Relaxed structures: Hf3Ti3C2N4

One point defect at a time was put into Hf3Ti3C2N4: C vacancy (next to 4 Hf and 2 Ti); Ti vacancy (next to 3 C and 3 N); Hf vacancy (next to 3 C and 3 N). The perfect cell has 36 atoms. Its lattice was held, and the atoms relaxed.

Hf3Ti3C2N4 (Cm), relaxed in r2SCAN:
{"group": "Cm", "cell": {"a": 10.409, "b": 3.134, "c": 8.887, "beta": 115.39}, "sites": [["C", "2a", 0.1607, 0.5, 0.579], ["C", "2a", 0.3297, 0, 0.9158], ["Hf", "2a", 0.3315, 0, 0.6602], ["Hf", "2a", 0.3335, 0, 0.1715], ["Hf", "2a", 0.4997, 0.5, 0.9966], ["N", "2a", 0.0033, 0, 0.2547], ["N", "2a", 0.0041, 0, 0.7486], ["N", "2a", 0.1688, 0.5, 0.0888], ["N", "2a", 0.3313, 0, 0.4143], ["Ti", "2a", 0.0049, 0, 0.5044], ["Ti", "2a", 0.1636, 0.5, 0.3451], ["Ti", "2a", 0.1688, 0.5, 0.821]]}

Hf3Ti3C2N4 (Cm), relaxed in PBEsol:
{"group": "Cm", "cell": {"a": 10.332, "b": 3.113, "c": 8.829, "beta": 115.37}, "sites": [["C", "2a", 0.1599, 0.5, 0.5787], ["C", "2a", 0.3286, 0, 0.9149], ["Hf", "2a", 0.0001, 0, 0.9974], ["Hf", "2a", 0.3315, 0, 0.6608], ["Hf", "2a", 0.3343, 0, 0.1714], ["N", "2a", 0.0044, 0, 0.7479], ["N", "2a", 0.005, 0, 0.2562], ["N", "2a", 0.1689, 0.5, 0.0883], ["N", "2a", 0.3315, 0, 0.4148], ["Ti", "2a", 0.0034, 0, 0.5034], ["Ti", "2a", 0.1644, 0.5, 0.3434], ["Ti", "2a", 0.168, 0.5, 0.8229]]}

A neutral C vacancy (next to 4 Hf and 2 Ti) in Hf3Ti3C2N4 (Cm), 36-atom cell, relaxed in r2SCAN:
35
Lattice="5.2045 -4.7007 -0.0085 -5.2045 -4.7007 0.0085 3.7982 0 -8.0349" pbc="T T T"
Hf 3.845 -6.304 -8.016
Hf 3.845 -3.097 -8.016
N 0.014 -6.27 -7.331
N 5.212 -4.701 -7.327
N 0.014 -3.131 -7.331
Hf 1.423 -7.839 -6.663
Hf 1.423 -1.563 -6.663
Hf 1.387 -4.701 -6.581
N 2.855 -6.262 -5.984
N -2.33 -4.701 -5.972
N 2.855 -3.14 -5.984
Ti 4.173 -7.788 -5.296
Ti 4.207 -4.701 -5.28
Ti 4.173 -1.613 -5.296
N 5.678 -6.271 -4.709
N 0.464 -4.701 -4.692
N 5.678 -3.131 -4.709
Ti 1.964 -6.289 -3.997
Ti -3.264 -4.701 -3.957
Ti 1.964 -3.112 -3.997
C 3.279 -7.85 -3.374
C 3.277 -4.701 -3.393
C 3.279 -1.552 -3.374
Hf -0.406 -4.701 -2.777
Hf 4.731 -6.27 -2.728
Hf 4.731 -3.132 -2.728
N 1.008 -6.271 -2.025
N -4.175 -4.701 -2.002
N 1.008 -3.13 -2.025
Ti 2.342 -7.728 -1.466
Ti 2.342 -1.673 -1.466
Ti 2.427 -4.701 -1.414
C 3.752 -6.295 -0.682
C 3.752 -3.106 -0.682
Hf 5.216 -4.701 -0.043

A neutral C vacancy (next to 4 Hf and 2 Ti) in Hf3Ti3C2N4 (Cm), 36-atom cell, relaxed in PBEsol:
35
Lattice="5.1658 -4.6692 -0.0084 -5.1658 -4.6692 0.0084 3.7699 0 -7.9834" pbc="T T T"
Hf 3.82 -6.263 -7.961
Hf 3.82 -3.075 -7.961
N 0.016 -6.227 -7.288
N 5.174 -4.669 -7.284
N 0.016 -3.111 -7.288
Hf 1.42 -7.786 -6.62
Hf 1.42 -1.553 -6.62
Hf 1.384 -4.669 -6.542
N 2.845 -6.219 -5.935
N -2.303 -4.669 -5.923
N 2.845 -3.119 -5.935
Ti 4.154 -7.741 -5.272
Ti 4.189 -4.669 -5.26
Ti 4.154 -1.598 -5.272
N 5.636 -6.228 -4.675
N 0.462 -4.669 -4.659
N 5.636 -3.11 -4.675
Ti 1.937 -6.245 -3.978
Ti 1.937 -3.093 -3.978
Ti -3.252 -4.669 -3.938
C 3.247 -7.795 -3.355
C 3.244 -4.669 -3.374
C 3.247 -1.544 -3.355
Hf -0.409 -4.669 -2.754
Hf 4.695 -6.227 -2.707
Hf 4.695 -3.111 -2.707
N 1.004 -6.228 -2.015
N -4.139 -4.669 -1.994
N 1.004 -3.111 -2.015
Ti 2.313 -7.679 -1.447
Ti 2.392 -4.669 -1.391
Ti 2.313 -1.659 -1.447
C 3.716 -6.252 -0.685
C 3.716 -3.086 -0.685
Hf 0.014 0 -0.03

A neutral Ti vacancy (next to 3 C and 3 N) in Hf3Ti3C2N4 (Cm), 36-atom cell, relaxed in r2SCAN:
35
Lattice="5.2045 -4.7007 -0.0085 -5.2045 -4.7007 0.0085 3.7982 0 -8.0349" pbc="T T T"
N 0.037 -6.269 -7.328
N 0.037 -3.132 -7.328
N 5.178 -4.701 -7.173
Hf 1.451 -7.836 -6.691
Hf 1.446 -4.701 -6.671
Hf 1.451 -1.565 -6.691
N 2.868 -6.271 -5.981
N -2.326 -4.701 -5.969
N 2.868 -3.131 -5.981
Ti 4.2 -7.811 -5.266
Ti 4.208 -4.701 -5.322
Ti 4.2 -1.591 -5.266
N 5.665 -6.273 -4.698
N 0.466 -4.701 -4.704
N 5.665 -3.128 -4.698
Ti -3.314 -4.701 -3.964
Ti 1.894 -6.241 -3.932
Ti 1.894 -3.161 -3.932
C 3.255 -4.701 -3.499
C 3.255 -7.831 -3.383
C 3.255 -1.571 -3.383
Hf 4.673 -6.234 -2.714
Hf -0.426 -4.701 -2.711
Hf 4.673 -3.167 -2.714
N 0.938 -6.348 -2.08
N 0.938 -3.054 -2.08
N -4.229 -4.701 -2.017
Ti 2.439 -7.795 -1.411
Ti 2.439 -1.606 -1.411
C -1.432 -4.701 -0.684
C -1.396 -7.761 -0.636
C -1.396 -1.64 -0.636
Hf 0.094 -6.243 -0.074
Hf 5.189 -4.701 -0.051
Hf 0.094 -3.158 -0.074

A neutral Ti vacancy (next to 3 C and 3 N) in Hf3Ti3C2N4 (Cm), 36-atom cell, relaxed in PBEsol:
35
Lattice="5.1658 -4.6692 -0.0084 -5.1658 -4.6692 0.0084 3.7699 0 -7.9834" pbc="T T T"
N 0.035 -6.225 -7.281
N 0.035 -3.113 -7.281
N 5.14 -4.669 -7.134
Hf 1.442 -7.785 -6.643
Hf 1.439 -4.669 -6.629
Hf 1.442 -1.553 -6.643
N 2.857 -6.228 -5.937
N -2.299 -4.669 -5.919
N 2.857 -3.11 -5.937
Ti 4.181 -4.669 -5.287
Ti 4.178 -7.765 -5.242
Ti 4.178 -1.573 -5.242
N 5.625 -6.23 -4.666
N 0.464 -4.669 -4.673
N 5.625 -3.108 -4.666
Ti 1.873 -6.203 -3.918
Ti -3.293 -4.669 -3.943
Ti 1.873 -3.135 -3.918
C 3.223 -4.669 -3.467
C 3.228 -7.781 -3.364
C 3.228 -1.558 -3.364
Hf 4.64 -6.193 -2.697
Hf -0.422 -4.669 -2.69
Hf 4.64 -3.145 -2.697
N 0.942 -6.3 -2.065
N 0.942 -3.039 -2.065
N -4.189 -4.669 -2.008
Ti 2.408 -7.747 -1.395
Ti 2.408 -1.591 -1.395
C -1.431 -4.669 -0.685
C -1.402 -7.716 -0.641
C -1.402 -1.622 -0.641
Hf 0.091 -6.202 -0.065
Hf 0.091 -3.137 -0.065
Hf 5.156 -4.669 -0.048

A neutral Hf vacancy (next to 3 C and 3 N) in Hf3Ti3C2N4 (Cm), 36-atom cell, relaxed in r2SCAN:
35
Lattice="5.2045 -4.7007 -0.0085 -5.2045 -4.7007 0.0085 3.7982 0 -8.0349" pbc="T T T"
N 0.013 -6.269 -7.313
N 5.226 -4.701 -7.336
N 0.013 -3.133 -7.313
Hf 1.422 -4.701 -6.689
Hf 1.426 -7.817 -6.644
Hf 1.426 -1.584 -6.644
N 2.862 -6.252 -5.982
N -2.343 -4.701 -5.959
N 2.862 -3.15 -5.982
Ti 4.147 -4.701 -5.269
Ti -0.988 -6.188 -5.187
Ti -0.988 -3.213 -5.187
N 5.645 -6.28 -4.709
N 0.473 -4.701 -4.722
N 5.645 -3.121 -4.709
Ti 1.806 -6.192 -3.94
Ti -3.215 -4.701 -3.941
Ti 1.806 -3.209 -3.94
C 3.228 -7.805 -3.412
C 3.256 -4.701 -3.38
C 3.228 -1.596 -3.412
Hf -0.463 -7.782 -2.732
Hf -0.463 -1.619 -2.732
N 1.073 -6.344 -2.003
N -4.183 -4.701 -2.025
N 1.073 -3.057 -2.003
Ti -2.722 -6.219 -1.457
Ti 2.389 -4.701 -1.454
Ti -2.722 -3.183 -1.457
C 3.768 -6.279 -0.692
C -1.458 -4.701 -0.652
C 3.768 -3.123 -0.692
Hf 0.04 -6.244 -0.102
Hf 0.04 -3.157 -0.102
Hf -5.184 -4.701 -0.027

A neutral Hf vacancy (next to 3 C and 3 N) in Hf3Ti3C2N4 (Cm), 36-atom cell, relaxed in PBEsol:
35
Lattice="5.1658 -4.6692 -0.0084 -5.1658 -4.6692 0.0084 3.7699 0 -7.9834" pbc="T T T"
N 0.014 -6.227 -7.271
N 5.187 -4.669 -7.29
N 0.014 -3.112 -7.271
Hf 1.421 -7.767 -6.604
Hf 1.418 -4.669 -6.64
Hf 1.421 -1.571 -6.604
N 2.854 -6.213 -5.936
N -2.315 -4.669 -5.912
N 2.854 -3.125 -5.936
Ti -0.979 -6.156 -5.166
Ti 4.133 -4.669 -5.241
Ti -0.979 -3.183 -5.166
N 5.608 -6.238 -4.677
N 0.47 -4.669 -4.682
N 5.608 -3.1 -4.677
Ti 1.796 -6.159 -3.921
Ti -3.208 -4.669 -3.924
Ti 1.796 -3.179 -3.921
C 3.207 -7.762 -3.388
C 3.229 -4.669 -3.359
C 3.207 -1.576 -3.388
Hf -0.459 -7.733 -2.709
Hf -0.459 -1.605 -2.709
N 1.06 -6.29 -1.998
N -4.152 -4.669 -2.015
N 1.06 -3.049 -1.998
Ti -2.716 -6.178 -1.434
Ti 2.361 -4.669 -1.436
Ti -2.716 -3.16 -1.434
C 3.728 -6.236 -0.692
C -1.452 -4.669 -0.662
C 3.728 -3.103 -0.692
Hf 0.039 -6.205 -0.094
Hf 0.039 -3.134 -0.094
Hf -5.145 -4.669 -0.024
